Relaxed structures: Pt3Pb2TeS

A uniaxial stress strained Pt3Pb2TeS along [0001]. Positive strain is tensile. The atoms and the rest of the lattice relaxed, so that the only stress is the imposed one.

Pt3Pb2TeS (R3m), -0.5% uniaxial strain along [0001], relaxed in PBE (VASP):
{"group": "R3m", "cell": {"a": 6.328, "c": 14.442}, "sites": [["Pb", "3a", 0, 0, 0.4915], ["Pb", "3a", 0, 0, 0.9934], ["Pt", "9b", 0.1762, 0.3525, 0.8387], ["S", "3a", 0, 0, 0.2806], ["Te", "3a", 0, 0, 0.7184]]}

Pt3Pb2TeS (R3m), -1% uniaxial strain along [0001], relaxed in PBE (VASP):
{"group": "R3m", "cell": {"a": 6.346, "c": 14.369}, "sites": [["Pb", "3a", 0, 0, 0.4916], ["Pb", "3a", 0, 0, 0.993], ["Pt", "9b", 0.1767, 0.3534, 0.8386], ["S", "3a", 0, 0, 0.2809], ["Te", "3a", 0, 0, 0.7188]]}

Pt3Pb2TeS (R3m), -1.5% uniaxial strain along [0001], relaxed in PBE (VASP):
{"group": "R3m", "cell": {"a": 6.364, "c": 14.297}, "sites": [["Pb", "3a", 0, 0, 0.4918], ["Pb", "3a", 0, 0, 0.9927], ["Pt", "9b", 0.1771, 0.3542, 0.8384], ["S", "3a", 0, 0, 0.2812], ["Te", "3a", 0, 0, 0.7191]]}

Pt3Pb2TeS (R3m), -1.5% uniaxial strain along [0001], other dimensions held, relaxed in PBE (VASP):
{"group": "R3m", "cell": {"a": 6.31, "c": 14.297}, "sites": [["Pb", "3a", 0, 0, 0.491], ["Pb", "3a", 0, 0, 0.9943], ["Pt", "9b", 0.176, 0.352, 0.8386], ["S", "3a", 0, 0, 0.2816], ["Te", "3a", 0, 0, 0.7171]]}
